Orthorhombic Zn6Hg2S6TeSe from first principles

This crystal was built from Cd3HgS3Se (Amm2; itself made from CdS by substitution) by replacing Cd by Zn, then replacing 50% of the Se by Te in an ordered pattern.

Structure relaxed by HSE06 in the program VASP. Relaxed separately: r2SCAN (VASP) and the machine-learned potential PET-OMAD-S.

Computing times, on virtual CPUs of a shared Intel Xeon server
Method | k-points | One run
HSE06 (VASP) | 2×2×2 | 6.8 min on 8 CPUs
r2SCAN (VASP) | 5×5×5 | 4 min on 16 CPUs
B1WC (VASP) | 2×2×2 | 6 min on 8 CPUs
PET-OMAD-S | n/a | under 1 s on 1 CPU
One run is the wall time to compute the 16-atom cell from scratch, at fixed geometry with those k-points, plus any analysis of its bands, orbitals and charges, which differs between methods. Semilocal runs correct the energies, forces and stresses of HSE06 (VASP) and B1WC (VASP) for a coarse k-mesh, and a single run's time leaves them out.

Spin-orbit coupling is left out of the properties listed below, though the crystal holds Hg and Te. The formation energy's elemental references include the S8 molecule. The HSE06 k-mesh is coarse, which can put its gap about 0.05 eV off.

The crystal is orthorhombic, Imm2 (No. 44), with a = 8.006 Å, b = 8.028 Å, c = 11.372 Å. Its sites are S 8e (0.250, 0.262, 0.3689), 2a (0, 0, 0.6377), 2b (0, 1/2, 0.1375); Te 2a (0, 0, 0.1265); Se 2b (1/2, 0, 0.1263); Zn 4d (0, 0.243, 0.7525), 4d (0, 0.265, 0.2580), 4c (0.259, 0, 0.9898); Hg 4c (0.250, 0, 0.4979). Hg has 4 S at 2.55 to 2.56 Å.

At 0 K, PET-OMAD-S finds no imaginary vibration at the zone centre.

Property | HSE06 | r2SCAN | PET-OMAD-S
Band gap (eV) | 1.63 | 1.04 | n/a
Formation energy (eV/atom) | −0.692 | −0.697 | −0.578
Volume per atom (Å³) | 22.84 | 22.53 | 22.04
Bulk modulus (GPa) | n/a | n/a | 65
Harmonic-mean electron mass (m_e) | 0.153 | 0.134 | n/a
Harmonic-mean hole mass (m_e) | 0.33 | 0.29 | n/a

In HSE06 the gap is direct in this ordered cell; the valence edge is mainly Te p, S p and Se p; the conduction edge is mainly Hg s, S s and Zn s.